Relaxed structures: RuCoSi

Biaxial strain was applied to RuCoSi in the (001) plane. Positive strain is tensile. Indices refer to the conventional cell of the ordered crystal (P4/nmm). The atoms and the rest of the lattice relaxed, so that the only stress is the imposed one.

RuCoSi (P4/nmm), -3% biaxial strain in the (001) plane, spin-polarized, relaxed in PBEsol (VASP):
{"group": "P4/nmm", "origin": 2, "cell": {"a": 3.403, "c": 5.967}, "sites": [["Co", "2a", 0.25, 0.75, 0], ["Ru", "2c", 0.25, 0.25, 0.6552], ["Si", "2c", 0.25, 0.25, 0.2571]]}

RuCoSi (P4/nmm), -1.5% biaxial strain in the (001) plane, spin-polarized, relaxed in PBEsol (VASP):
{"group": "P4/nmm", "origin": 2, "cell": {"a": 3.456, "c": 5.88}, "sites": [["Co", "2a", 0.25, 0.75, 0], ["Ru", "2c", 0.25, 0.25, 0.6571], ["Si", "2c", 0.25, 0.25, 0.2564]]}

RuCoSi (P4/nmm), +1.5% biaxial strain in the (001) plane, spin-polarized, relaxed in PBEsol (VASP):
{"group": "P4/nmm", "origin": 2, "cell": {"a": 3.561, "c": 5.741}, "sites": [["Co", "2a", 0.25, 0.75, 0], ["Ru", "2c", 0.25, 0.25, 0.6599], ["Si", "2c", 0.25, 0.25, 0.2543]]}

RuCoSi (P4/nmm), +3% biaxial strain in the (001) plane, spin-polarized, relaxed in PBEsol (VASP):
{"group": "P4/nmm", "origin": 2, "cell": {"a": 3.614, "c": 5.67}, "sites": [["Co", "2a", 0.25, 0.75, 0], ["Ru", "2c", 0.25, 0.25, 0.6616], ["Si", "2c", 0.25, 0.25, 0.253]]}

RuCoSi (P4/nmm), +3% biaxial strain in the (001) plane, other dimensions held, spin-polarized, relaxed in PBEsol (VASP):
{"group": "P4/nmm", "origin": 2, "cell": {"a": 3.614, "c": 5.806}, "sites": [["Co", "2a", 0.25, 0.75, 0], ["Ru", "2c", 0.25, 0.25, 0.6608], ["Si", "2c", 0.25, 0.25, 0.2546]]}
